Relaxed structures: Sc6InN7

One point defect at a time was put into Sc6InN7: N vacancy (site 2 of 4); Sc vacancy (site 1 of 3); In-on-Sc antisite (site 3 of 3). The perfect cell has 28 atoms. Its lattice was held, and the atoms relaxed.

A neutral N vacancy (site 2 of 4) in Sc6InN7 (C2/m), 28-atom cell, relaxed in PBEsol:
27
Lattice="0 -6.3669 0 6.9285 -1.5917 -0.0043 4.0068 1.5917 7.1991" pbc="T T T"
In 6.941 -7.913 0.029
In 6.943 -4.829 0.04
N 4.684 -4.788 0.525
N 4.686 -1.576 0.527
Sc 2.637 -4.762 0.966
Sc 2.541 -1.603 1.024
N 7.307 -3.176 1.635
Sc 4.99 -6.374 2.066
Sc 5.105 -3.18 2.073
N 2.884 -3.196 2.544
N 2.898 0.009 2.548
Sc 7.67 -4.707 3.15
Sc 7.67 -1.659 3.155
N 5.481 -4.787 3.569
N 5.473 -1.579 3.571
Sc 3.258 -4.769 4.088
Sc 3.295 -1.594 4.122
N 8.015 -6.368 4.601
N 8.021 -3.179 4.607
Sc 5.816 -3.187 5.137
Sc 5.833 0.003 5.115
N 3.624 -3.184 5.538
N 3.637 -0.006 5.625
Sc 8.381 -4.79 6.161
Sc 8.407 -1.577 6.171
N 6.249 -4.759 6.658
N 6.258 -1.607 6.664

A neutral Sc vacancy (site 1 of 3) in Sc6InN7 (C2/m), 28-atom cell, spin-polarized, relaxed in PBEsol:
27
Lattice="0 -6.3669 0 6.9285 -1.5917 -0.0043 4.0068 1.5917 7.1991" pbc="T T T"
In 0.068 -6.338 0.031
In 0.103 -3.22 0.036
N 4.832 -4.768 0.49
N 4.661 -1.596 0.535
Sc 2.545 -1.594 1.02
N 7.335 -3.178 1.623
N 7.169 -6.373 1.665
Sc 5.022 -6.339 2.037
Sc 5.047 -3.203 2.045
N 2.94 -3.084 2.664
N 2.923 -0.102 2.671
Sc 7.684 -4.801 3.05
Sc 7.667 -1.569 3.052
N 5.44 -4.761 3.566
N 5.466 -1.609 3.594
Sc 3.244 -4.772 4.053
Sc 3.275 -1.595 4.148
N 8.036 -6.361 4.595
N 8.006 -3.187 4.664
Sc 5.831 0.003 5.09
Sc 5.855 -3.186 5.187
N 3.639 -3.207 5.597
N 3.622 0.027 5.582
Sc 8.345 -4.754 6.199
Sc 8.36 -1.61 6.2
N 6.242 -4.871 6.553
N 6.241 -1.498 6.556

A neutral In-on-Sc antisite (site 3 of 3) in Sc6InN7 (C2/m), 28-atom cell, relaxed in PBEsol:
28
Lattice="0 -6.3669 0 6.9285 -1.5917 -0.0043 4.0068 1.5917 7.1991" pbc="T T T"
N 4.682 -4.766 0.541
N 4.685 -1.601 0.548
Sc 2.557 -4.778 1.03
Sc 2.557 -1.59 1.027
N 7.299 -6.34 1.57
N 7.298 -3.211 1.572
Sc 5.098 -6.367 2.056
Sc 5.099 -3.184 2.055
N 2.978 0.004 2.538
N 2.899 -3.188 2.557
Sc 7.657 -4.776 3.077
In 7.671 -1.592 3.134
N 5.48 -4.771 3.601
N 5.405 -1.596 3.62
Sc 3.283 -4.771 4.109
Sc 3.282 -1.596 4.106
N 8.032 -6.318 4.681
N 8.034 -3.231 4.684
Sc 5.834 -3.187 5.136
Sc 5.837 0.004 5.138
N 3.634 -3.19 5.576
N 3.614 0.006 5.564
Sc 8.375 -4.775 6.165
Sc 8.377 -1.592 6.176
N 6.259 -1.587 6.644
N 6.244 -4.78 6.667
In 4 -1.591 7.166
In 10.931 0 7.192
